Relaxed structures from a DFT study of interstitial Fe in ZrO2 (P21/c)

They can include metastable forms and reference structures, such as a clean host or a free molecule. Learned potentials proposed many of the starting structures, and made any amorphous part.

A periodic cell (FeO48Zr24, charge +2, atomic moments summing to 2 μB), relaxed in r2SCAN:
73
Lattice="6.0144 -5.2253 -5.2696 6.0144 5.2253 -5.2696 3.4302 0 10.5104" pbc="T T T"
O 8.496 0.888 -7.067
Zr 10.192 -0.221 -6.761
Zr 7.288 2.377 -6.385
O 9.044 -1.763 -6.08
O 10.91 1.268 -5.362
O 6.264 -1.275 -5.194
O 11.401 -1.27 -5.161
O 6.229 3.953 -5.134
O 8.117 -3.601 -4.485
O 8.128 1.754 -4.477
Zr 9.883 -2.386 -4.172
Zr 9.891 2.761 -4.162
Zr 6.98 0.214 -3.794
Zr 12.089 0.202 -3.741
Zr 6.682 -5.025 -3.611
O 8.674 -0.901 -3.487
O 5.39 1.341 -2.793
O 10.501 1.325 -2.751
O 5.239 -3.844 -2.689
O 5.918 -1.388 -2.594
O 10.99 -1.359 -2.536
O 5.769 3.876 -2.493
O 7.63 -4.387 -1.827
O 7.663 0.838 -1.838
O 12.821 0.861 -1.821
Zr 4.476 -0.206 -1.67
O 2.567 0.837 -1.704
Zr 9.405 -0.234 -1.536
Zr 14.539 -0.224 -1.549
Zr 6.503 -2.84 -1.09
Zr 6.527 2.398 -1.118
O 8.248 3.477 -0.887
O 8.24 -1.771 -0.841
O 3.041 -1.636 -0.808
O 4.936 1.264 -0.152
O 10.052 1.265 -0.139
Fe 2.565 -0.007 -0.013
O 5.42 -1.286 0.061
O 10.552 -1.271 0.093
O 7.241 -3.49 0.816
O 7.237 1.761 0.798
O 12.36 1.769 0.799
Zr 8.974 -2.397 1.081
Zr 8.977 2.827 1.075
Zr 6.066 0.219 1.503
Zr 11.198 0.227 1.491
O 2.575 -0.845 1.687
O 7.78 -0.87 1.778
O 12.944 -0.842 1.791
O 7.811 4.358 1.794
O 9.674 -3.884 2.524
O 4.457 1.336 2.492
O 9.613 1.353 2.491
O 4.913 -1.347 2.7
O 10.101 -1.331 2.704
O 10.132 3.883 2.731
O 6.777 0.86 3.432
Zr 3.394 -0.187 3.721
Zr 8.513 -0.209 3.696
Zr 5.613 -2.835 4.141
Zr 10.71 -2.767 4.117
Zr 5.613 2.393 4.149
O 7.349 -1.745 4.408
O 7.356 3.457 4.426
O 4.035 1.252 5.136
O 9.2 1.263 5.117
O 9.167 -3.946 5.164
O 4.541 -1.257 5.356
O 6.339 1.745 6.113
Zr 8.085 -2.392 6.315
Zr 8.063 2.819 6.342
Zr 5.183 0.181 6.772
O 6.962 -0.84 7.048

A periodic cell (FeO48Zr24, charge +2, atomic moments summing to 3.9 μB), relaxed in r2SCAN:
73
Lattice="6.0144 -5.2253 -5.2696 6.0144 5.2253 -5.2696 3.4302 0 10.5104" pbc="T T T"
O 8.49 0.854 -7.072
Zr 10.195 -0.235 -6.761
Zr 7.319 2.378 -6.404
O 9.047 -1.773 -6.082
O 10.915 1.25 -5.362
O 6.257 -1.258 -5.194
O 11.392 -1.287 -5.159
O 6.291 3.985 -5.154
O 8.126 1.765 -4.473
O 8.074 -3.521 -4.427
Zr 9.855 -2.387 -4.152
Zr 9.899 2.745 -4.168
Zr 6.978 0.227 -3.795
Zr 12.085 0.191 -3.742
Zr 6.69 -5.004 -3.593
O 8.682 -0.864 -3.484
O 5.378 1.342 -2.789
O 10.502 1.321 -2.751
O 5.236 -3.843 -2.686
O 5.921 -1.389 -2.599
O 10.986 -1.359 -2.528
O 5.781 3.875 -2.498
O 7.63 -4.39 -1.808
O 7.653 0.845 -1.831
O 12.822 0.858 -1.826
Zr 4.466 -0.227 -1.691
O 2.519 0.836 -1.749
Zr 14.547 -0.215 -1.558
Zr 9.402 -0.227 -1.533
Zr 6.499 -2.842 -1.082
Zr 6.506 2.392 -1.105
O 3.085 -1.713 -0.859
O 8.227 3.475 -0.868
O 8.233 -1.767 -0.842
O 4.871 1.234 -0.133
O 10.052 1.267 -0.138
Fe 2.567 -0.006 -0.008
O 5.414 -1.288 0.065
O 10.551 -1.273 0.092
O 7.235 -3.488 0.82
O 7.214 1.753 0.797
O 12.368 1.763 0.798
Zr 8.968 -2.393 1.083
Zr 8.972 2.824 1.074
Zr 6.056 0.209 1.511
Zr 11.201 0.22 1.487
O 2.624 -0.843 1.734
O 7.78 -0.865 1.781
O 12.952 -0.851 1.785
O 7.805 4.351 1.793
O 9.659 -3.874 2.514
O 4.458 1.333 2.504
O 9.617 1.352 2.483
O 4.928 -1.358 2.71
O 10.101 -1.327 2.705
O 10.131 3.886 2.72
O 6.784 0.868 3.431
Zr 3.397 -0.206 3.73
Zr 8.518 -0.198 3.697
Zr 5.619 -2.839 4.14
Zr 10.703 -2.752 4.123
Zr 5.617 2.395 4.15
O 7.354 -1.745 4.403
O 7.377 3.465 4.427
O 4.043 1.257 5.14
O 9.211 1.28 5.113
O 9.174 -3.944 5.16
O 4.531 -1.263 5.353
O 6.362 1.746 6.093
Zr 8.088 -2.39 6.307
Zr 8.083 2.825 6.329
Zr 5.178 0.2 6.764
O 6.959 -0.84 7.032

A periodic cell (FeO48Zr24, charge +4, atomic moments summing to 3.8 μB), relaxed in r2SCAN:
73
Lattice="6.0144 -5.2253 -5.2696 6.0144 5.2253 -5.2696 3.4302 0 10.5104" pbc="T T T"
O 8.523 0.931 -7.045
Zr 10.187 -0.229 -6.742
Zr 7.307 2.416 -6.381
O 9.058 -1.777 -6.05
O 10.94 1.246 -5.345
O 11.424 -1.317 -5.159
O 6.284 -1.245 -5.205
O 6.278 4.002 -5.128
O 8.169 1.834 -4.462
O 8.114 -3.597 -4.45
Zr 9.971 2.73 -4.158
Zr 9.933 -2.341 -4.116
Zr 7.05 0.245 -3.822
Zr 12.129 0.192 -3.728
Zr 6.626 -5.028 -3.581
O 8.727 -0.857 -3.499
O 5.415 1.341 -2.78
O 5.245 -3.849 -2.675
O 6.009 -1.43 -2.653
O 10.532 1.325 -2.733
O 11.027 -1.342 -2.518
O 5.784 3.874 -2.49
O 7.647 -4.435 -1.837
Zr 4.63 -0.277 -1.785
O 7.65 0.802 -1.825
O 12.862 0.878 -1.832
O 2.558 0.818 -1.615
Zr 9.43 -0.226 -1.514
Zr 14.565 -0.21 -1.547
Zr 6.565 -2.868 -1.074
Zr 6.576 2.417 -1.122
O 8.295 -1.803 -0.856
O 8.274 3.444 -0.944
O 3.081 -1.472 -0.736
O 4.707 1.095 -0.07
O 10.059 1.268 -0.125
O 5.487 -1.329 0.034
O 10.581 -1.266 0.107
Fe 2.812 0.165 0.052
O 7.286 -3.509 0.811
O 7.161 1.768 0.774
O 12.389 1.756 0.785
Zr 9.003 -2.393 1.089
Zr 8.976 2.807 1.078
Zr 6.088 0.181 1.543
Zr 11.215 0.237 1.5
O 2.684 -0.725 1.622
O 7.807 -0.862 1.782
O 12.955 -0.843 1.817
O 7.841 4.347 1.792
O 9.728 -3.873 2.53
O 4.476 1.359 2.538
O 9.624 1.372 2.5
O 4.921 -1.343 2.703
O 10.119 -1.305 2.708
O 10.158 3.894 2.737
O 6.798 0.869 3.436
Zr 8.532 -0.178 3.705
Zr 3.435 -0.157 3.75
Zr 10.707 -2.705 4.11
Zr 5.635 -2.838 4.15
Zr 5.641 2.407 4.171
O 7.359 -1.722 4.419
O 7.392 3.468 4.444
O 9.252 1.301 5.121
O 9.209 -3.929 5.176
O 4.072 1.25 5.163
O 4.531 -1.263 5.367
O 6.38 1.719 6.14
Zr 8.105 -2.407 6.28
Zr 8.072 2.827 6.342
Zr 5.181 0.166 6.77
O 6.971 -0.879 7.101

A periodic cell (FeO48Zr24, atomic moments summing to 2.1 μB), relaxed in r2SCAN:
73
Lattice="6.0144 -5.2253 -5.2696 6.0144 5.2253 -5.2696 3.4302 0 10.5104" pbc="T T T"
O 8.527 0.891 -7.094
Zr 10.252 -0.206 -6.799
Zr 7.338 -2.819 -6.393
Zr 7.356 2.407 -6.365
O 9.077 -1.738 -6.087
O 10.933 1.265 -5.396
O 6.266 -1.251 -5.207
O 11.43 -1.246 -5.178
O 6.207 3.944 -5.154
O 8.122 1.757 -4.482
O 8.016 -3.374 -4.345
Zr 9.842 -2.297 -4.166
Zr 6.946 0.242 -3.79
Zr 12.088 0.235 -3.762
O 8.694 -0.779 -3.487
O 5.362 1.337 -2.787
O 10.525 1.346 -2.755
O 5.288 -3.874 -2.742
O 5.895 -1.381 -2.619
O 10.992 -1.351 -2.538
O 5.78 3.86 -2.511
O 7.647 -4.434 -1.808
O 2.555 0.879 -1.777
O 7.66 0.858 -1.825
O 12.842 0.875 -1.844
Zr 4.348 -0.253 -1.651
Zr 14.551 -0.231 -1.554
Zr 9.409 -0.203 -1.547
Zr 6.518 -2.849 -1.154
Zr 6.491 2.383 -1.11
O 8.283 -1.793 -0.893
O 3.055 -1.667 -0.792
O 8.216 3.45 -0.824
O 4.867 1.258 -0.142
O 10.057 1.266 -0.13
O 5.552 -1.341 0.001
O 10.561 -1.267 0.09
Fe 3.276 0.319 0.617
O 7.267 -3.504 0.782
O 7.199 1.74 0.801
O 12.404 1.726 0.775
Zr 3.891 -2.372 1.056
Zr 8.979 -2.395 1.065
Zr 8.95 2.807 1.095
Zr 6.008 0.168 1.488
Zr 11.21 0.222 1.498
Zr 0.806 0.179 1.565
O 7.792 -0.891 1.774
O 12.931 -0.875 1.787
O 7.795 4.346 1.796
O 2.526 -0.988 1.867
O 9.653 -3.885 2.49
O 4.392 1.321 2.451
O 9.625 1.34 2.491
O 4.966 -1.35 2.747
O 10.121 -1.35 2.71
O 10.122 3.882 2.734
O 6.773 0.863 3.41
Zr 8.528 -0.213 3.683
Zr 3.378 -0.252 3.764
Zr 5.627 -2.845 4.144
Zr 5.617 2.381 4.133
O 7.358 -1.741 4.408
O 7.335 3.473 4.419
O 9.196 -3.957 5.103
O 4.058 1.244 5.127
O 9.201 1.275 5.104
O 4.521 -1.284 5.381
O 6.367 1.723 6.062
Zr 8.137 -2.405 6.302
Zr 8.085 2.821 6.339
Zr 5.189 0.2 6.785
O 6.923 -0.906 7.035

A periodic cell (FeO48Zr24, charge -2), relaxed in r2SCAN:
73
Lattice="6.0144 -5.2253 -5.2696 6.0144 5.2253 -5.2696 3.4302 0 10.5104" pbc="T T T"
O 8.486 0.782 -7.073
Zr 10.285 -0.2 -6.812
Zr 7.355 -2.817 -6.369
Zr 7.351 2.364 -6.372
O 9.113 -1.736 -6.093
O 10.954 1.254 -5.398
O 6.266 -1.247 -5.17
O 11.45 -1.236 -5.163
O 6.238 3.92 -5.176
O 8.085 1.758 -4.477
O 8.048 -3.32 -4.369
Zr 9.853 -2.271 -4.143
Zr 6.902 0.257 -3.737
Zr 12.082 0.264 -3.748
O 8.67 -0.762 -3.465
O 5.306 -3.87 -2.75
O 10.524 1.381 -2.759
O 5.335 1.353 -2.719
O 5.846 -1.34 -2.569
O 11 -1.287 -2.517
O 5.803 3.868 -2.511
O 2.522 0.938 -1.891
O 7.655 -4.409 -1.796
O 7.666 0.888 -1.807
O 12.849 0.889 -1.829
Zr 4.18 -0.241 -1.476
Zr 9.406 -0.181 -1.543
Zr 14.574 -0.218 -1.545
Zr 6.504 -2.829 -1.165
Zr 6.471 2.39 -1.074
O 3.155 -1.961 -1.001
O 8.294 -1.776 -0.888
O 8.198 3.468 -0.791
O 4.81 1.284 -0.054
O 10.058 1.268 -0.12
O 5.607 -1.345 0.022
O 10.566 -1.26 0.104
O 7.274 -3.497 0.787
O 7.211 1.732 0.811
O 12.394 1.735 0.818
Zr 3.886 -2.299 0.991
Fe 3.38 0.39 1.007
Zr 8.978 -2.398 1.075
Zr 8.942 2.832 1.091
Zr 0.929 0.193 1.515
Zr 5.985 0.164 1.528
Zr 11.214 0.215 1.515
O 7.799 -0.907 1.804
O 12.948 -0.872 1.771
O 7.786 4.352 1.816
O 2.521 -1.064 1.922
O 9.623 -3.884 2.495
O 9.624 1.34 2.502
O 4.468 1.423 2.56
O 10.129 -1.36 2.727
O 10.125 3.883 2.728
O 5.032 -1.359 2.794
O 6.809 0.872 3.441
Zr 3.394 -0.233 3.702
Zr 8.527 -0.23 3.706
Zr 5.624 -2.836 4.16
Zr 5.633 2.403 4.157
O 7.366 -1.747 4.44
O 7.354 3.494 4.424
O 9.207 -3.95 5.106
O 9.166 1.256 5.135
O 4.06 1.26 5.163
O 4.525 -1.289 5.376
O 6.385 1.745 6.049
Zr 8.126 -2.375 6.362
Zr 8.118 2.827 6.358
Zr 5.19 0.22 6.764
O 6.913 -0.87 7.034

A periodic cell (FeO48Zr24, charge -1, atomic moments summing to 1.1 μB), relaxed in r2SCAN:
73
Lattice="6.0144 -5.2253 -5.2696 6.0144 5.2253 -5.2696 3.4302 0 10.5104" pbc="T T T"
O 8.494 0.811 -7.072
Zr 10.263 -0.203 -6.795
Zr 7.341 -2.816 -6.38
Zr 7.354 2.376 -6.368
O 9.099 -1.75 -6.096
O 10.95 1.261 -5.393
O 6.268 -1.25 -5.179
O 11.442 -1.235 -5.167
O 6.243 3.951 -5.162
O 8.096 1.762 -4.472
O 8.019 -3.364 -4.37
Zr 9.851 -2.28 -4.155
Zr 6.92 0.256 -3.751
Zr 12.083 0.256 -3.748
O 8.672 -0.777 -3.469
O 10.524 1.375 -2.758
O 5.293 -3.868 -2.736
O 5.341 1.351 -2.733
O 5.863 -1.353 -2.578
O 10.999 -1.31 -2.52
O 5.795 3.875 -2.508
O 7.662 -4.406 -1.818
O 2.502 0.85 -1.769
O 7.667 0.88 -1.813
O 12.845 0.887 -1.828
Zr 4.27 -0.252 -1.52
Zr 9.411 -0.189 -1.544
Zr 14.56 -0.223 -1.546
Zr 6.513 -2.832 -1.149
Zr 6.485 2.393 -1.085
O 3.133 -1.883 -0.943
O 8.294 -1.782 -0.885
O 8.211 3.471 -0.805
O 4.855 1.288 -0.094
O 10.062 1.269 -0.123
O 5.605 -1.342 0.021
O 10.567 -1.261 0.101
O 7.279 -3.505 0.784
O 7.22 1.737 0.806
O 12.393 1.745 0.813
Fe 3.405 0.418 0.935
Zr 3.884 -2.319 1.013
Zr 8.985 -2.399 1.074
Zr 8.953 2.827 1.098
Zr 6.017 0.173 1.523
Zr 11.215 0.219 1.51
Zr 0.831 0.207 1.557
O 7.801 -0.906 1.803
O 12.951 -0.861 1.777
O 7.789 4.349 1.815
O 2.504 -1.008 1.869
O 9.637 -3.882 2.501
O 9.626 1.341 2.501
O 4.454 1.386 2.525
O 10.131 -1.354 2.721
O 10.121 3.879 2.735
O 4.993 -1.348 2.78
O 6.803 0.871 3.443
Zr 3.391 -0.239 3.729
Zr 8.536 -0.222 3.705
Zr 5.625 -2.834 4.156
Zr 5.627 2.394 4.156
O 7.363 -1.739 4.433
O 7.352 3.483 4.433
O 9.193 -3.952 5.116
O 9.176 1.268 5.133
O 4.062 1.251 5.154
O 4.529 -1.281 5.386
O 6.366 1.753 6.088
Zr 8.121 -2.374 6.342
Zr 8.107 2.826 6.356
Zr 5.194 0.207 6.79
O 6.931 -0.86 7.042

A periodic cell (FeO48Zr24, charge +1, atomic moments summing to 1 μB), relaxed in r2SCAN:
73
Lattice="6.0144 -5.2253 -5.2696 6.0144 5.2253 -5.2696 3.4302 0 10.5104" pbc="T T T"
O 8.498 0.868 -7.067
Zr 10.213 -0.22 -6.769
Zr 7.306 -2.816 -6.37
Zr 7.305 2.374 -6.382
O 9.062 -1.766 -6.088
O 10.91 1.269 -5.368
O 6.264 -1.277 -5.188
O 11.408 -1.261 -5.161
O 6.206 3.938 -5.147
O 8.111 -3.543 -4.454
O 8.111 1.757 -4.469
Zr 9.867 -2.381 -4.175
Zr 9.866 2.808 -4.186
Zr 6.96 0.213 -3.786
Zr 12.076 0.217 -3.745
Zr 6.737 -5.034 -3.637
O 8.674 -0.877 -3.488
O 5.38 1.345 -2.788
O 10.493 1.344 -2.758
O 5.252 -3.85 -2.7
O 5.906 -1.382 -2.585
O 10.984 -1.353 -2.536
O 5.778 3.873 -2.498
O 7.629 -4.383 -1.806
O 2.559 0.847 -1.773
O 7.661 0.844 -1.832
O 12.811 0.86 -1.821
Zr 4.421 -0.197 -1.647
Zr 9.403 -0.226 -1.54
Zr 14.535 -0.224 -1.548
Zr 6.492 -2.834 -1.098
Zr 6.522 2.4 -1.116
O 8.245 3.478 -0.863
O 8.241 -1.768 -0.844
O 3.049 -1.694 -0.835
O 4.955 1.281 -0.14
O 10.052 1.264 -0.137
Fe 2.569 -0.007 -0.009
O 5.435 -1.281 0.066
O 10.551 -1.271 0.092
O 7.237 -3.481 0.82
O 7.248 1.757 0.804
O 12.361 1.763 0.8
Zr 8.977 -2.4 1.085
Zr 8.978 2.831 1.084
Zr 6.069 0.218 1.502
Zr 11.2 0.22 1.495
O 2.582 -0.857 1.757
O 7.791 -0.867 1.777
O 12.944 -0.849 1.786
O 7.801 4.359 1.794
O 9.653 -3.894 2.521
O 4.462 1.337 2.491
O 9.619 1.346 2.491
O 10.111 -1.351 2.712
O 4.935 -1.337 2.703
O 10.127 3.882 2.732
O 6.787 0.859 3.431
Zr 3.386 -0.196 3.719
Zr 8.526 -0.224 3.7
Zr 5.611 -2.832 4.139
Zr 5.611 2.388 4.141
O 7.351 -1.752 4.404
O 7.342 3.461 4.42
O 4.033 1.256 5.135
O 9.194 1.254 5.116
O 9.153 -3.951 5.159
O 4.541 -1.262 5.358
O 6.343 1.743 6.089
Zr 8.096 -2.398 6.323
Zr 8.067 2.819 6.34
Zr 5.188 0.19 6.774
O 6.96 -0.846 7.029

A periodic cell (FeO48Zr24, charge +1, atomic moments summing to 3 μB), relaxed in r2SCAN:
73
Lattice="6.0144 -5.2253 -5.2696 6.0144 5.2253 -5.2696 3.4302 0 10.5104" pbc="T T T"
O 8.492 0.853 -7.078
Zr 10.207 -0.227 -6.762
Zr 7.299 -2.814 -6.371
Zr 7.314 2.371 -6.397
O 9.05 -1.759 -6.073
O 10.914 1.262 -5.364
O 6.259 -1.269 -5.192
O 11.403 -1.27 -5.156
O 6.258 3.954 -5.145
O 8.123 1.751 -4.483
O 8.088 -3.508 -4.422
Zr 9.858 -2.379 -4.159
Zr 9.874 2.807 -4.185
Zr 6.965 0.219 -3.794
Zr 12.077 0.212 -3.744
Zr 6.733 -5.021 -3.612
O 8.68 -0.861 -3.477
O 5.386 1.344 -2.794
O 10.498 1.345 -2.756
O 5.246 -3.847 -2.69
O 5.912 -1.385 -2.595
O 10.986 -1.351 -2.53
O 5.772 3.874 -2.492
O 7.636 -4.378 -1.8
O 2.59 0.897 -1.821
O 7.66 0.852 -1.831
O 12.818 0.862 -1.823
Zr 4.425 -0.211 -1.673
Zr 9.403 -0.221 -1.537
Zr 14.551 -0.216 -1.548
Zr 6.49 -2.833 -1.092
Zr 6.506 2.394 -1.109
O 3.071 -1.727 -0.866
O 8.238 -1.763 -0.842
O 8.224 3.48 -0.84
O 4.902 1.264 -0.142
O 10.05 1.267 -0.137
Fe 2.568 -0.005 -0.01
O 5.439 -1.287 0.06
O 10.553 -1.273 0.091
O 7.239 -3.484 0.82
O 7.226 1.75 0.803
O 12.364 1.757 0.797
Zr 8.974 -2.398 1.084
Zr 8.971 2.831 1.084
Zr 6.053 0.21 1.502
Zr 11.201 0.214 1.491
O 2.554 -0.904 1.804
O 7.785 -0.868 1.778
O 12.944 -0.859 1.786
O 7.799 4.355 1.802
O 9.651 -3.893 2.518
O 4.457 1.334 2.498
O 9.617 1.344 2.484
O 10.105 -1.351 2.71
O 4.937 -1.339 2.707
O 10.132 3.885 2.726
O 6.789 0.864 3.423
Zr 3.386 -0.214 3.726
Zr 8.526 -0.219 3.699
Zr 5.614 -2.834 4.14
Zr 5.618 2.389 4.14
O 7.35 -1.748 4.403
O 7.363 3.468 4.422
O 4.041 1.259 5.139
O 9.2 1.263 5.111
O 9.149 -3.946 5.165
O 4.533 -1.265 5.354
O 6.364 1.74 6.064
Zr 8.098 -2.399 6.317
Zr 8.083 2.824 6.334
Zr 5.189 0.208 6.767
O 6.953 -0.853 7.023

A periodic cell (FeO48Zr24, charge +3, atomic moments summing to 2.9 μB), relaxed in r2SCAN:
73
Lattice="6.0144 -5.2253 -5.2696 6.0144 5.2253 -5.2696 3.4302 0 10.5104" pbc="T T T"
O 8.493 0.89 -7.058
Zr 10.177 -0.232 -6.755
O 9.041 -1.79 -6.083
O 10.913 1.26 -5.36
O 6.26 -1.267 -5.195
O 11.397 -1.283 -5.164
O 6.262 3.985 -5.145
O 8.116 -3.623 -4.479
O 8.132 1.782 -4.473
Zr 9.895 -2.381 -4.161
Zr 9.918 2.726 -4.165
Zr 6.995 0.225 -3.801
Zr 12.098 0.189 -3.741
Zr 6.623 -5.005 -3.595
O 8.68 -0.897 -3.497
O 5.387 1.341 -2.788
O 10.506 1.313 -2.751
O 5.221 -3.836 -2.68
O 5.937 -1.395 -2.606
O 10.996 -1.361 -2.533
O 5.772 3.878 -2.498
O 7.63 -4.397 -1.851
O 7.657 0.832 -1.84
O 12.829 0.868 -1.828
Zr 4.535 -0.226 -1.69
Zr 14.537 -0.218 -1.555
O 2.519 0.784 -1.641
Zr 9.407 -0.235 -1.535
Zr 6.519 -2.849 -1.083
Zr 6.529 2.398 -1.114
O 8.245 3.477 -0.909
O 8.246 -1.778 -0.843
O 3.042 -1.61 -0.808
O 4.898 1.234 -0.141
O 10.051 1.265 -0.141
Fe 2.571 -0.004 -0.008
O 5.421 -1.295 0.052
O 10.552 -1.272 0.096
O 7.249 -3.502 0.807
O 7.222 1.759 0.79
O 12.357 1.772 0.798
Zr 8.974 -2.395 1.084
Zr 8.972 2.819 1.068
Zr 6.067 0.211 1.509
Zr 11.196 0.228 1.489
O 2.624 -0.792 1.624
O 7.773 -0.876 1.783
O 12.947 -0.838 1.795
O 7.814 4.352 1.793
O 9.691 -3.878 2.525
O 4.456 1.336 2.498
O 9.607 1.354 2.487
O 4.897 -1.354 2.699
O 10.097 -1.32 2.705
O 10.133 3.883 2.726
O 6.774 0.865 3.431
Zr 3.404 -0.177 3.732
Zr 8.505 -0.197 3.696
Zr 5.614 -2.837 4.14
Zr 10.685 -2.733 4.12
Zr 10.708 2.374 4.115
Zr 5.617 2.399 4.156
O 7.34 -1.731 4.417
O 7.367 3.459 4.434
O 4.04 1.25 5.139
O 9.205 1.276 5.119
O 9.167 -3.937 5.173
O 4.534 -1.257 5.355
O 6.343 1.742 6.134
Zr 8.069 -2.382 6.308
Zr 8.06 2.82 6.338
Zr 5.17 0.17 6.762
O 6.959 -0.834 7.075

A periodic cell (FeO48Zr24, charge +4, atomic moments summing to 3.8 μB), relaxed in r2SCAN:
73
Lattice="6.0144 -5.2253 -5.2696 6.0144 5.2253 -5.2696 3.4302 0 10.5104" pbc="T T T"
O 8.578 0.904 -7.075
Zr 10.292 -0.222 -6.796
Zr 7.371 -2.803 -6.352
Zr 7.403 2.428 -6.342
O 9.086 -1.74 -6.091
O 11.016 1.264 -5.35
O 6.205 -1.266 -5.177
O 11.407 -1.301 -5.179
O 6.302 3.968 -5.135
O 8.085 -3.486 -4.448
O 8.135 1.737 -4.44
Zr 9.816 -2.432 -4.184
Zr 9.845 2.814 -4.167
Zr 4.724 -2.448 -4.133
Zr 11.987 0.096 -3.768
Zr 6.925 0.225 -3.732
O 8.641 -0.902 -3.454
O 5.37 -3.868 -2.729
O 5.339 1.344 -2.743
O 10.482 1.303 -2.696
O 11.002 -1.368 -2.577
O 5.826 -1.354 -2.522
O 5.859 3.88 -2.511
O 12.839 1.035 -1.854
O 7.657 0.842 -1.816
O 2.469 0.853 -1.831
O 7.672 -4.351 -1.731
Zr 9.383 -0.224 -1.592
Zr 4.256 -0.199 -1.54
Zr 6.477 -2.778 -1.119
Zr 6.493 2.378 -1.119
Zr 11.32 2.394 -0.92
O 8.269 -1.764 -0.785
O 3.117 -1.736 -0.813
O 8.248 3.44 -0.805
O 4.899 1.248 -0.119
O 10.719 -1.199 -0.01
O 9.945 1.22 -0.028
O 5.439 -1.274 0.111
O 12.374 1.79 0.774
Zr 9.347 -2.365 0.872
O 7.215 1.709 0.853
O 7.264 -3.401 1.004
Zr 8.884 2.846 1.163
Zr 6.003 0.22 1.501
Zr 0.924 0.203 1.554
Zr 11.274 0.242 1.564
O 2.692 -0.855 1.836
O 12.999 -0.829 1.788
O 7.759 4.408 1.838
O 7.804 -1.086 1.862
O 9.517 -3.763 2.52
O 4.519 1.305 2.507
Fe 7.392 -2.667 2.642
O 9.645 1.368 2.555
O 10.185 -1.293 2.669
O 10.121 3.924 2.743
O 5.048 -1.424 2.752
O 6.876 0.799 3.423
Zr 3.351 -0.215 3.727
Zr 8.67 -0.104 3.745
Zr 8.635 4.981 3.765
Zr 5.755 2.373 4.078
O 7.39 -1.854 4.249
O 7.425 3.495 4.4
O 4.128 1.268 5.108
O 9.193 -3.96 5.152
O 9.239 1.296 5.163
O 4.489 -1.262 5.412
O 6.369 1.798 6.064
Zr 8.137 2.843 6.377
Zr 5.267 0.21 6.788
O 6.963 -0.855 6.971

A periodic cell (FeO48Zr24, charge +1, atomic moments summing to 3 μB), relaxed in r2SCAN:
73
Lattice="6.0144 -5.2253 -5.2696 6.0144 5.2253 -5.2696 3.4302 0 10.5104" pbc="T T T"
O 8.534 0.861 -7.117
Zr 10.283 -0.213 -6.871
Zr 7.336 -2.829 -6.381
Zr 7.347 2.374 -6.397
O 9.095 -1.74 -6.158
O 10.862 1.24 -5.381
O 11.499 -1.232 -5.264
O 6.269 -1.286 -5.164
O 6.26 3.944 -5.181
O 8.089 1.708 -4.467
O 8.154 -3.493 -4.42
Zr 9.976 -2.392 -4.378
Zr 9.803 2.815 -4.174
Zr 6.918 0.186 -3.758
Zr 12.096 0.217 -3.772
O 8.638 -0.978 -3.438
O 5.334 -3.896 -2.762
O 5.358 1.322 -2.786
O 10.493 1.33 -2.765
O 11.014 -1.347 -2.596
O 5.838 3.856 -2.585
O 5.778 -1.348 -2.529
Fe 8.594 -2.81 -2.372
O 7.699 0.847 -1.856
O 2.502 0.873 -1.822
O 12.827 0.852 -1.843
O 7.62 -4.454 -1.745
Zr 4.219 -0.225 -1.562
Zr 9.463 -0.159 -1.56
Zr 14.563 -0.231 -1.569
Zr 6.533 2.376 -1.178
Zr 6.351 -2.825 -1.07
O 8.274 3.402 -0.867
O 3.063 -1.763 -0.836
O 8.178 -1.697 -0.837
O 4.953 1.254 -0.18
O 10.086 1.271 -0.132
O 5.362 -1.275 0.104
O 10.534 -1.275 0.06
O 7.206 -3.442 0.811
O 12.402 1.738 0.784
O 7.217 1.753 0.799
Zr 8.968 -2.399 1.096
Zr 8.974 2.813 1.085
Zr 0.891 0.178 1.503
Zr 6.064 0.203 1.501
Zr 11.217 0.211 1.489
O 12.952 -0.874 1.737
O 2.626 -0.887 1.805
O 7.792 -0.86 1.769
O 7.821 4.375 1.755
O 9.626 -3.877 2.489
O 4.41 1.337 2.482
O 9.625 1.329 2.483
O 4.974 -1.372 2.72
O 10.113 -1.355 2.712
O 10.122 3.869 2.712
O 6.77 0.843 3.416
Zr 3.416 -0.299 3.735
Zr 8.539 -0.217 3.7
Zr 5.655 -2.838 4.137
Zr 5.629 2.395 4.126
O 7.382 -1.757 4.407
O 7.372 3.454 4.385
O 9.228 -3.97 5.126
O 4.009 1.269 5.106
O 9.196 1.25 5.104
O 4.548 -1.274 5.356
O 6.354 1.743 6.043
Zr 8.108 -2.398 6.337
Zr 8.111 2.806 6.314
Zr 5.185 0.215 6.76
O 6.913 -0.868 7.032
